Relaxed structures: Ta2O5

Hydrostatic pressure was applied to Ta2O5. The atoms and the lattice relaxed at each pressure.

Ta2O5 (I4/mmm), unstable to distortion according to a learned potential, relaxed in PBE (Quantum ESPRESSO):
{"group": "I4/mmm", "cell": {"a": 5.274, "c": 9.593}, "sites": [["O", "2a", 0, 0, 0], ["O", "8f", 0.25, 0.25, 0.25], ["Ta", "4e", 0, 0, 0.1973]]}

Ta2O5 (I4/mmm), at 2.5 GPa, relaxed in PBE (Quantum ESPRESSO):
{"group": "I4/mmm", "cell": {"a": 5.26, "c": 9.478}, "sites": [["O", "2a", 0, 0, 0], ["O", "8f", 0.25, 0.25, 0.25], ["Ta", "4e", 0, 0, 0.1982]]}

Ta2O5 (I4/mmm), at 5 GPa, relaxed in PBE (Quantum ESPRESSO):
{"group": "I4/mmm", "cell": {"a": 5.249, "c": 9.361}, "sites": [["O", "2a", 0, 0, 0], ["O", "8f", 0.25, 0.25, 0.25], ["Ta", "4e", 0, 0, 0.1994]]}

Ta2O5 (I4/mmm), at 10 GPa, relaxed in PBE (Quantum ESPRESSO):
{"group": "I4/mmm", "cell": {"a": 5.237, "c": 9.099}, "sites": [["O", "2a", 0, 0, 0], ["O", "8f", 0.25, 0.25, 0.25], ["Ta", "4e", 0, 0, 0.2024]]}
